Relaxed structures: Hf5S6Se4

In Hf5S6Se4, one Se atom in 12 (site 1 of 2) was replaced by Sb or I. All runs used one cell of 45 atoms, in which the atoms and the lattice relaxed.

Hf5S6Se4 (C2/m), relaxed in r2SCAN+D3(BJ):
{"group": "C2/m", "cell": {"a": 13.647, "b": 3.683, "c": 14.164, "beta": 91.71}, "sites": [["Hf", "2c", 0, 0, 0.5], ["Hf", "4i", 0.1016, 0.5, 0.3005], ["Hf", "4i", 0.1987, 0, 0.1021], ["S", "4i", 0.0741, 0.5, 0.1215], ["S", "4i", 0.127, 0.5, 0.4782], ["S", "4i", 0.2264, 0, 0.281], ["Se", "4i", 0.0393, 0, 0.6847], ["Se", "4i", 0.161, 0, 0.9167]]}

Hf5S6Se4 (C2/m), relaxed in rVV10:
{"group": "C2/m", "cell": {"a": 13.644, "b": 3.723, "c": 14.28, "beta": 92.33}, "sites": [["Hf", "2c", 0, 0, 0.5], ["Hf", "4i", 0.1028, 0.5, 0.3013], ["Hf", "4i", 0.1985, 0, 0.102], ["S", "4i", 0.073, 0.5, 0.1212], ["S", "4i", 0.1288, 0.5, 0.4795], ["S", "4i", 0.2285, 0, 0.282], ["Se", "4i", 0.041, 0, 0.6858], ["Se", "4i", 0.1584, 0, 0.9157]]}

Sb substituting for Se (site 1 of 2) in Hf5S6Se4 (C2/m), 1 in 12, relaxed in r2SCAN+D3(BJ):
45
Lattice="-6.7768 -5.5157 -0.0057 6.7768 -5.5157 0.0057 -0.4309 0 14.2396" pbc="T T T"
Se -2.194 -7.356 1.164
Se -2.194 -3.676 1.164
Sb 4.852 -5.516 1.273
Hf 2.637 -7.369 1.478
Hf -4.117 -5.516 1.459
Hf 2.637 -3.662 1.478
S 0.954 -5.516 1.747
S 0.922 -9.207 1.751
S 0.922 -1.825 1.751
S 2.952 -7.358 4.011
S -3.809 -5.516 3.991
S 2.952 -3.673 4.011
Hf 1.261 -9.19 4.303
Hf 1.24 -5.516 4.295
Hf 1.261 -1.841 4.303
Se -0.679 -7.358 4.499
Se 6.105 -5.516 4.514
Se -0.679 -3.673 4.499
S 1.522 -9.195 6.814
S 1.521 -5.516 6.804
S 1.522 -1.837 6.814
Hf -0.226 -7.356 7.121
Hf 6.553 -5.516 7.129
Hf -0.226 -3.676 7.121
S -1.964 -9.188 7.425
S -1.967 -5.516 7.431
S -1.964 -1.843 7.425
Se 0.239 -7.351 9.733
Se -6.542 -5.516 9.732
Se 0.239 -3.68 9.733
Hf -1.694 -9.193 9.949
Hf -1.69 -5.516 9.949
Hf -1.694 -1.838 9.949
S -3.409 -7.35 10.234
S 3.375 -5.516 10.205
S -3.409 -3.682 10.234
S -1.382 -9.18 12.469
S -1.381 -5.516 12.484
S -1.382 -1.852 12.469
Hf 3.664 -5.516 12.729
Hf -3.09 -7.353 12.761
Hf -3.09 -3.678 12.761
Se 1.773 -7.356 13.08
Se -5.012 -5.516 13.075
Se 1.773 -3.675 13.08

Sb substituting for Se (site 1 of 2) in Hf5S6Se4 (C2/m), 1 in 12, relaxed in rVV10:
45
Lattice="-6.7924 -5.5763 0.0267 6.7924 -5.5763 -0.0267 -0.5002 0 14.355" pbc="T T T"
Se -2.172 -7.441 1.194
Se -2.172 -3.712 1.194
Sb 4.881 -5.576 1.263
Hf 2.629 -7.449 1.475
Hf -4.125 -5.576 1.492
Hf 2.629 -3.704 1.475
S 0.908 -9.31 1.762
S 0.931 -5.576 1.754
S 0.908 -1.843 1.762
S 2.971 -7.435 4.039
S 2.971 -3.717 4.039
S -3.802 -5.576 4.057
Hf 1.27 -9.29 4.345
Hf 1.238 -5.576 4.338
Hf 1.27 -1.863 4.345
Se -0.715 -7.442 4.523
Se 6.089 -5.576 4.509
Se -0.715 -3.711 4.523
S 1.517 -9.295 6.883
S 1.514 -5.576 6.869
S 1.517 -1.858 6.883
Hf -0.259 -7.438 7.181
Hf 6.54 -5.576 7.157
Hf -0.259 -3.715 7.181
S -2.02 -9.29 7.475
S -2.024 -5.576 7.481
S -2.02 -1.863 7.475
Se 0.21 -7.432 9.827
Se 0.21 -3.721 9.827
Se -6.587 -5.576 9.861
Hf -1.762 -9.294 10.027
Hf -1.759 -5.576 10.024
Hf -1.762 -1.858 10.027
S -3.493 -7.43 10.316
S 3.303 -5.576 10.25
S -3.493 -3.723 10.316
S -1.443 -9.284 12.578
S -1.437 -5.576 12.592
S -1.443 -1.868 12.578
Hf 3.591 -5.576 12.803
Hf -3.16 -7.434 12.873
Hf -3.16 -3.718 12.873
Se 1.673 -7.442 13.159
Se -5.121 -5.576 13.194
Se 1.673 -3.71 13.159

I substituting for Se (site 1 of 2) in Hf5S6Se4 (C2/m), 1 in 12, relaxed in r2SCAN+D3(BJ):
45
Lattice="-6.8716 -5.5216 -0.0404 6.8716 -5.5216 0.0404 -0.366 0 14.2025" pbc="T T T"
Se -2.266 -7.369 1.15
Se -2.266 -3.674 1.15
I 4.825 -5.522 1.284
Hf -4.135 -5.522 1.446
Hf 2.597 -7.461 1.492
Hf 2.597 -3.582 1.492
S 1.008 -5.522 1.734
S 0.958 -9.238 1.773
S 0.958 -1.805 1.773
S 3.016 -7.365 3.991
S -3.84 -5.522 3.975
S 3.016 -3.678 3.991
Hf 1.314 -9.209 4.347
Hf 1.289 -5.522 4.287
Hf 1.314 -1.834 4.347
Se -0.63 -7.371 4.486
Se -0.63 -3.672 4.486
Se 6.258 -5.522 4.56
S 1.59 -9.194 6.828
S 1.577 -5.522 6.798
S 1.59 -1.849 6.828
Hf -0.177 -7.35 7.102
Hf -7.032 -5.522 7.1
Hf -0.177 -3.693 7.102
S -1.916 -9.206 7.395
S -1.925 -5.522 7.4
S -1.916 -1.837 7.395
Se 0.28 -7.354 9.73
Se -6.595 -5.522 9.699
Se 0.28 -3.689 9.73
Hf -1.635 -9.171 9.891
Hf -1.665 -5.522 9.919
Hf -1.635 -1.872 9.891
S 3.476 -5.522 10.149
S -3.391 -7.36 10.18
S -3.391 -3.683 10.18
S -1.387 -9.218 12.435
S -1.387 -1.825 12.435
S -1.372 -5.522 12.458
Hf 3.754 -5.522 12.571
Hf -3.09 -7.357 12.699
Hf -3.09 -3.686 12.699
Se -5.006 -5.522 13.016
Se 1.876 -7.345 13.061
Se 1.876 -3.698 13.061

I substituting for Se (site 1 of 2) in Hf5S6Se4 (C2/m), 1 in 12, relaxed in rVV10:
45
Lattice="-6.867 -5.5841 -0.0047 6.867 -5.5841 0.0047 -0.4403 0 14.3236" pbc="T T T"
Se -2.232 -7.455 1.182
Se -2.232 -3.713 1.182
I 4.839 -5.584 1.271
Hf 2.579 -7.548 1.489
Hf -4.13 -5.584 1.482
Hf 2.579 -3.62 1.489
S 0.98 -5.584 1.74
S 0.936 -9.346 1.783
S 0.936 -1.822 1.783
S 3.022 -7.447 4.021
S -3.825 -5.584 4.045
S 3.022 -3.721 4.021
Hf 1.281 -5.584 4.325
Hf 1.31 -9.313 4.394
Hf 1.31 -1.855 4.394
Se -0.676 -7.457 4.513
Se -0.676 -3.711 4.513
Se 6.211 -5.584 4.556
S 1.579 -9.296 6.898
S 1.563 -5.584 6.864
S 1.579 -1.872 6.898
Hf -0.215 -7.431 7.161
Hf -7.063 -5.584 7.202
Hf -0.215 -3.737 7.161
S -1.977 -9.311 7.451
S -1.987 -5.584 7.456
S -1.977 -1.857 7.451
Se 0.253 -7.437 9.826
Se -6.616 -5.584 9.832
Se 0.253 -3.731 9.826
Hf -1.697 -9.27 9.973
Hf -1.732 -5.584 10.002
Hf -1.697 -1.898 9.973
S 3.391 -5.584 10.195
S -3.473 -7.443 10.269
S -3.473 -3.725 10.269
S -1.44 -9.324 12.549
S -1.44 -1.844 12.549
S -1.422 -5.584 12.574
Hf 3.676 -5.584 12.64
Hf -3.155 -7.44 12.82
Hf -3.155 -3.728 12.82
Se 1.767 -7.43 13.147
Se -5.107 -5.584 13.141
Se 1.767 -3.738 13.147
